Crystal record: Pd2NiGa (P4/mmm)

This crystal was derived from Pt2NiGa (P4/mmm) by replacing Pt by Pd.

r2SCAN: meta-GGA DFT (VASP), gave the structure
PBEsol: plane-wave DFT (VASP), relaxed for itself
PET-OMat-S: machine-learned potential, relaxed for itself

Computing times, on virtual CPUs of a shared Intel Xeon server
Method | k-points | One run
r2SCAN (VASP) | 9×9×10 | not given
r2SCAN (GPAW) | 9×9×10 | 23 min on 8 CPUs
PBEsol (VASP) | 9×9×10 | not given
r2SCAN+SOC (VASP) | 9×9×10 | not given
MS-B86bl (VASP) | 9×9×10 | not given
SCAN (VASP) | 9×9×10 | not given
PET-OMat-S | n/a | under 1 s on 1 CPU
PBEsol+DMFT (w2dynamics) | 18×16×16 | not given
One run is the wall time to compute the 4-atom cell from scratch, at fixed geometry with those k-points, plus any analysis of its bands, orbitals and charges, which differs between methods. DMFT's k-points and times are for primitive cells, which can have fewer atoms, and one run covers its bands and all the iterations of its loop.

A machine-learned potential finds that this structure, once disturbed, distorts and gains at least 13 meV per atom. r2SCAN tends to overstate a metal's moments. The density of states is a broadened average over interpolated bands, and can be 20% or more from the value at the Fermi level itself. Bulk Pd2NiGa was computed with parallel spins. At its relaxed geometry under PBEsol, the lower of two antiparallel starts ends within 15 meV per magnetic atom, so the true order is left open. That test may not hold for r2SCAN, which finds much larger moments.

Formation energy (eV/atom): r2SCAN gives −0.383, PBEsol gives −0.403, PET-OMat-S gives −0.387
Spin moment per atom (μB): r2SCAN gives 0.19, PBEsol gives 0.14
Volume per atom (Å³): r2SCAN gives 13.57, PBEsol gives 13.30, PET-OMat-S gives 13.89
Bulk modulus (GPa): r2SCAN gives 183, PBEsol gives 189, PET-OMat-S gives 162
Density of states at E_F (states/eV per atom): r2SCAN gives 0.64, PBEsol gives 0.89
Shear modulus (GPa): r2SCAN gives 64, PBEsol gives 60, PET-OMat-S gives 58

It has no band gap in r2SCAN, and the states at the Fermi level are mainly Ni d and Pd d. Dynamical mean-field theory (PBEsol+DMFT in w2dynamics; U = 8.5 eV and J = 0.93 eV on Ni d; U = 5.1 eV and J = 0.7 eV on Pd d) describes the paramagnet at 600 K. Such results depend on U and J. The paramagnet is a Fermi liquid. It has a mass enhancement of 4.2 and unscreened d moments of up to 0.7 μB.

At 0 K, PBEsol finds no imaginary vibration at the zone centre, though PET-OMat-S finds it unstable, with imaginary vibration in a supercell of 32 atoms (down to 42i cm⁻¹).

The crystal is tetragonal (P4/mmm). Its primitive cell in POSCAR format:
Pd2NiGa
1.0
3.9126 0 0
0 3.9126 0
0 0 3.5449
Ni Ga Pd
1 1 2
Direct
0 0 0
0.5 0.5 0
0 0.5 0.5
0.5 0 0.5